Relaxed structures: Sr2PdGe2

Films of Sr2PdGe2 with (010) faces were cut to different thicknesses. Each has the bulk's composition, and bare surfaces. Indices refer to the conventional cell of the ordered crystal (C2/m). The in-plane lattice was held at the bulk's, and all atoms relaxed.

Sr2PdGe2 (C2/m), relaxed in PBEsol:
{"group": "C2/m", "cell": {"a": 11.408, "b": 4.411, "c": 11.155, "beta": 116.46}, "sites": [["Ge", "4i", 0.0443, 0, 0.9188], ["Ge", "4i", 0.1065, 0.5, 0.6116], ["Pd", "4i", 0.0641, 0.5, 0.8184], ["Sr", "4i", 0.0998, 0, 0.3962], ["Sr", "4i", 0.2105, 0.5, 0.1522]]}

The (010) surface of Sr2PdGe2 (C2/m), 6.6 Å film, relaxed in r2SCAN:
30
Lattice="11.2465 0.0264 0 -5.1016 10.3158 0 0 0 17.4114" pbc="T T F"
Ge 6.292 0.987 6.353
Ge -0.147 9.355 6.353
Sr 4.924 4.095 6.455
Ge -1.499 4.65 6.521
Ge 7.644 5.693 6.521
Sr 1.221 6.247 6.455
Sr 0.519 2.154 6.613
Sr 5.626 8.188 6.613
Pd 8.741 0.635 6.708
Pd -2.596 9.707 6.708
Ge 10.102 0.419 8.706
Sr 3.957 1.127 8.706
Sr 8.062 2.975 8.706
Ge 2.394 4.031 8.706
Pd -0.2 4.521 8.706
Pd 6.344 5.822 8.706
Ge 3.751 6.311 8.706
Sr -1.917 7.367 8.706
Sr 2.188 9.215 8.706
Ge -3.957 9.923 8.706
Pd 8.741 0.635 10.704
Pd -2.596 9.707 10.704
Sr 0.519 2.154 10.799
Sr 5.626 8.188 10.799
Ge -1.499 4.65 10.89
Ge 7.644 5.693 10.89
Sr 4.924 4.095 10.956
Sr 1.221 6.247 10.956
Ge 6.292 0.987 11.058
Ge -0.147 9.355 11.058

The (010) surface of Sr2PdGe2 (C2/m), 6.6 Å film, relaxed in PBEsol:
30
Lattice="11.1552 0 0 -5.0842 10.2121 0 0 0 17.4114" pbc="T T F"
Ge 6.25 0.982 6.379
Ge -0.179 9.23 6.379
Sr 4.869 4.038 6.48
Ge -1.495 4.569 6.54
Ge 7.566 5.643 6.54
Sr 1.202 6.174 6.48
Sr 0.53 2.104 6.616
Sr 5.541 8.108 6.616
Pd 8.677 0.624 6.708
Pd -2.606 9.588 6.708
Ge 10.015 0.41 8.706
Sr 3.927 1.097 8.706
Sr 7.963 2.916 8.706
Ge 2.352 3.975 8.706
Pd -0.206 4.447 8.706
Pd 6.277 5.765 8.706
Ge 3.719 6.237 8.706
Sr -1.892 7.296 8.706
Sr 2.144 9.115 8.706
Ge -3.944 9.802 8.706
Pd 8.677 0.624 10.703
Pd -2.606 9.588 10.703
Sr 0.53 2.104 10.796
Sr 5.541 8.108 10.796
Sr 4.869 4.038 10.932
Ge -1.495 4.569 10.871
Ge 7.566 5.643 10.871
Sr 1.202 6.174 10.932
Ge 6.25 0.982 11.032
Ge -0.179 9.23 11.032

The (010) surface of Sr2PdGe2 (C2/m), 8.8 Å film, relaxed in r2SCAN:
40
Lattice="11.2465 0.0264 0 -5.1016 10.3158 0 0 0 19.6171" pbc="T T F"
Sr 4.934 3.982 6.335
Sr 1.211 6.36 6.335
Ge 6.33 0.959 6.443
Ge -0.185 9.383 6.443
Ge -1.484 4.703 6.489
Ge 7.629 5.64 6.489
Sr 0.5 2.077 6.705
Sr 5.645 8.265 6.705
Pd 8.775 0.577 6.831
Pd -2.63 9.765 6.831
Ge 2.417 4.029 8.352
Ge 3.728 6.313 8.352
Pd -0.142 4.536 8.604
Pd 6.287 5.806 8.604
Sr 8.071 2.946 8.665
Sr -1.926 7.396 8.665
Ge 10.097 0.416 8.893
Sr 3.986 1.049 8.875
Sr 2.159 9.293 8.875
Ge -3.952 9.926 8.893
Sr 4.709 4.135 10.743
Ge -1.401 4.768 10.725
Ge 7.546 5.574 10.725
Sr 1.435 6.207 10.743
Pd 8.838 0.648 11.013
Sr 0.625 2.238 10.952
Sr 5.52 8.104 10.952
Pd -2.693 9.694 11.013
Ge 6.278 1.155 11.265
Ge -0.134 9.187 11.265
Pd -0.08 4.607 12.786
Pd 6.224 5.735 12.786
Sr 8.196 3.107 12.912
Sr -2.051 7.235 12.912
Ge 10.179 0.482 13.128
Ge -4.035 9.86 13.128
Ge 2.366 4.225 13.175
Ge 3.779 6.117 13.175
Sr 3.762 1.202 13.282
Sr 2.383 9.14 13.282

The (010) surface of Sr2PdGe2 (C2/m), 8.8 Å film, relaxed in PBEsol:
40
Lattice="11.1552 0 0 -5.0842 10.2121 0 0 0 19.6171" pbc="T T F"
Sr 4.874 3.93 6.369
Sr 1.197 6.282 6.369
Ge 6.287 0.955 6.477
Ge -1.478 4.622 6.512
Ge 7.549 5.59 6.512
Ge -0.216 9.257 6.477
Sr 0.507 2.032 6.714
Sr 5.564 8.18 6.714
Pd 8.713 0.57 6.845
Pd -2.642 9.642 6.845
Ge 2.378 3.974 8.389
Ge 3.693 6.238 8.389
Pd -0.144 4.467 8.608
Pd 6.215 5.745 8.608
Sr 7.973 2.899 8.675
Sr -1.902 7.313 8.675
Ge 10.012 0.413 8.905
Sr 3.949 1.032 8.867
Sr 2.122 9.18 8.867
Ge -3.941 9.799 8.905
Sr 4.664 4.074 10.75
Ge -1.399 4.693 10.713
Ge 7.47 5.519 10.713
Sr 1.407 6.138 10.75
Sr 0.64 2.207 10.943
Sr 5.431 8.005 10.943
Pd 8.757 0.639 11.009
Pd -2.686 9.573 11.009
Ge 6.235 1.132 11.229
Ge -0.164 9.08 11.229
Pd -0.1 4.536 12.772
Pd 6.171 5.676 12.772
Sr 8.106 3.074 12.903
Sr -2.035 7.138 12.903
Ge 10.091 0.484 13.105
Ge 2.326 4.151 13.14
Ge 3.745 6.061 13.14
Ge -4.02 9.728 13.105
Sr 3.739 1.176 13.248
Sr 2.332 9.036 13.248
